Magnetic moments of CsSrVO4 (P212121)

The starting structure is that of KSrVO4 (P212121), with K replaced by Cs.

Method
VASP relaxed the atoms and the lattice in PBE+U, with PBE PAW potentials (O, V_pv, Sr_sv, Cs_sv), a 520 eV cutoff, Gaussian smearing of 0.05 eV, U = 3.25 eV on V d and 4×3×2 k-points along the computed cell's own vectors. r2SCAN was run once at that geometry, with no U, from the same starting spins. The spins are collinear and spin–orbit coupling is left out, so no moment has an orbital part. An atom's moment is the part within a sphere round it, so the atoms' moments needn't add up to the cell's.

Computing times, on virtual CPUs of a shared Intel Xeon server
Method | k-points | Work | Runs | Total CPU time
PBE+U (VASP) | 4×3×2 | 1 cell of 28 atoms, relaxed | 24 | 12 h
r2SCAN (VASP) | 4×3×2 | 1 cell of 28 atoms, fixed geometry | 1 | 1.8 h
A total includes any relaxation, mostly from another method's geometry, and further runs for band edges, spin states, other properties or references, whose cells and meshes can differ.

The PBE+U formation energy is against the pure elements, each relaxed by the same method but with no U on V. It includes the fitted corrections of Wang et al. (2021) that the Materials Project uses: −0.687 eV for each O and −1.700 eV for each V. In a test on known compounds, such values lay typically 0.05 eV per atom from measured enthalpies, and over 0.18 in one case of ten. It doesn't show whether the crystal is stable against other compounds.

Structure
The crystal is orthorhombic, P212121 (No. 19), with a = 5.970 Å, b = 8.125 Å, c = 10.948 Å. These and the sites are of the conventional cell, and the computed one has 28 atoms.

Element | Site | Position | Spin moment in PBE+U (μB) | Spin moment in r2SCAN (μB)
O | 4a | 0.4868, 0.4585, 0.4641 | 0.00 | 0.00
O | 4a | 0.2522, 0.5283, 0.1932 | 0.00 | 0.00
O | 4a | 0.1099, 0.2452, 0.0710 | 0.00 | 0.00
O | 4a | 0.2740, 0.0428, 0.8173 | 0.00 | 0.00
V | 4a | 0.0323, 0.4463, 0.1066 | 0.00 | 0.00
Sr | 4a | 0.5053, 0.2135, 0.1704 | 0.00 | 0.00
Cs | 4a | 0.0195, 0.8926, 0.0637 | 0.00 | 0.00

Results
Net spin moment of the 28-atom cell: PBE+U gives 0.00 μB, r2SCAN gives 0.02 μB
Formation energy: PBE+U gives −2.737 eV/atom
Volume: PBE+U gives 18.97 Å³ per atom

In PBE+U the state given has no atom with a moment of 0.1 μB or more, and a gap at the computed k-points. Its spins started with sizes of 3 μB on V. The crystal was first relaxed from a start with parallel spins, and two other patterns of signs were then tried at that geometry. Both ended with much the same moments as the first. An order that wasn't tried may lie lower. The relaxation kept the symmetry of the atoms and their starting spins. Any distortions of under 0.02 Å were then averaged out.